Computed properties of Sn5SSeTe3 (Cm)

This crystal was derived from Ge5SSeTe3 (Cm; itself made from GeTe by substitution) by replacing Ge by Sn.

Method
The geometry is from PBEsol (our DFT code, 420 eV cutoff) under symmetry constraints. Values from the machine-learned potential PET-MAD-S 1.6, r2SCAN (our DFT code) and the hybrid PBE0 (our DFT code) follow a separate relaxation.

Computing times, on virtual CPUs of a shared AMD EPYC server
Method | k-points | One run
PBEsol (our DFT code) | 7×7×2 | 1.8 min on 1 CPU
r2SCAN (our DFT code) | 7×7×2 | 91 s on 1 CPU
PBE0 (our DFT code) | 4×4×1 | 3.4 min on 1 CPU
HSE06 (our DFT code) | 4×4×1 | 2.5 min on 1 CPU
PET-MAD-S 1.6 | n/a | under 1 s on 1 CPU
One run is the wall time to compute the 10-atom cell from scratch, at fixed geometry with those k-points, plus any analysis of its bands, orbitals and charges, which differs between methods. Semilocal runs correct the energies, forces and stresses of PBE0 (our DFT code) and HSE06 (our DFT code) for a coarse k-mesh, and a single run's time leaves them out.

Spin-orbit coupling is left out of the properties listed below, though the crystal holds Te. The formation energy's elemental references include the S8 molecule. PBE0 is a global hybrid on PBE.

Structure
The crystal is monoclinic (Cm). Its primitive cell in fractional coordinates:
a, b, c = 4.326, 4.326, 17.709 Å; α, β, γ = 97.03°, 97.03°, 60.02°
S 0.1197 0.1197 0.2997
Sn 0.0104 0.0104 0.9998
Sn 0.6157 0.6157 0.813
Sn 0.211 0.211 0.5986
Sn 0.8038 0.8038 0.3842
Sn 0.4133 0.4133 0.2147
Se 0.3204 0.3204 0.9063
Te 0.9191 0.9191 0.7059
Te 0.5141 0.5141 0.4914
Te 0.7195 0.7195 0.1074

Properties
Property | PBEsol | PET-MAD-S 1.6 | r2SCAN | PBE0
Band gap (eV) | 0.00 | n/a | 0.25 | n/a
Formation energy (eV/atom) | −0.350 | −0.326 | −0.315 | n/a
Volume per atom (Å³) | 28.42 | 30.47 | 30.31 | 30.59
Bulk modulus (GPa) | n/a | 28 | 31 | n/a
Shear modulus (GPa) | n/a | 17 | 19 | n/a
Debye temperature from elasticity (K) | n/a | 177 | 187 | n/a
Highest TO phonon at Γ (cm⁻¹) | 190 | 203 | 208 | n/a

It has no band gap in PBEsol.

Stability
The polar vibrations of monochalcogenides of Ge, Sn or Pb are sensitive to the pseudopotential, the basis and, with a narrow gap or none, the k-mesh. Under one functional, two programs can differ on them by tens of cm⁻¹, and even on whether the cell is stable, so a difference between methods needn't come from the functional. At 0 K, PBEsol finds no imaginary vibration at the zone centre. PBEsol in the program VASP relaxes the crystal into a higher symmetry, or very nearly so.